Orthorhombic IrRhSi2 from first principles

This crystal was built from IrSi (Pnma) by making a 2 + 2 superlattice of Ir and Rh (100) planes.

The geometry is from r2SCAN (VASP, 450 eV cutoff) under symmetry constraints. Values from the machine-learned potential PET-OMat-S follow a separate relaxation.

Computing times, on virtual CPUs of a shared Intel Xeon server
Method | k-points | One run
r2SCAN (VASP) | 9×5×3 | not given
r2SCAN (GPAW) | 9×5×3 | 4.6 min on 8 CPUs
SCAN (VASP) | 9×5×3 | not given
PET-OMat-S | n/a | under 1 s on 1 CPU
One run is the wall time to compute the 16-atom cell from scratch, at fixed geometry with those k-points, plus any analysis of its bands, orbitals and charges, which differs between methods.

The density of states is a broadened average over interpolated bands, and can be 20% or more from the value at the Fermi level itself.

data_IrRhSi2
_symmetry_space_group_name_H-M 'Pmn21'
_symmetry_Int_Tables_number 31
_cell_length_a 3.148
_cell_length_b 11.114
_cell_length_c 6.357
_cell_angle_alpha 90
_cell_angle_beta 90
_cell_angle_gamma 90
loop_
_atom_site_label
_atom_site_fract_x
_atom_site_fract_y
_atom_site_fract_z
Si1 0 0.5326 0.0606
Si2 0 0.0342 0.0568
Si3 0 0.2857 0.4417
Si4 0 0.7811 0.4409
Rh1 0 0.6236 0.7047
Ir1 0 0.125 0.7039
Rh2 0 0.3752 0.798
Ir2 0 0.8732 0.7935

Property | Method and value
Formation energy (eV/atom) | r2SCAN gives −0.792, PET-OMat-S gives −0.752
Volume per atom (Å³) | r2SCAN gives 13.90, PET-OMat-S gives 14.24
Bulk modulus (GPa) | PET-OMat-S gives 201
Density of states within 0.4 eV of E_F (states/eV per atom) | r2SCAN gives 0.31

It has no band gap in r2SCAN, and the states at the Fermi level are mainly Ir d and Rh d.

At 0 K, PET-OMat-S finds no imaginary vibration in a supercell of 32 atoms.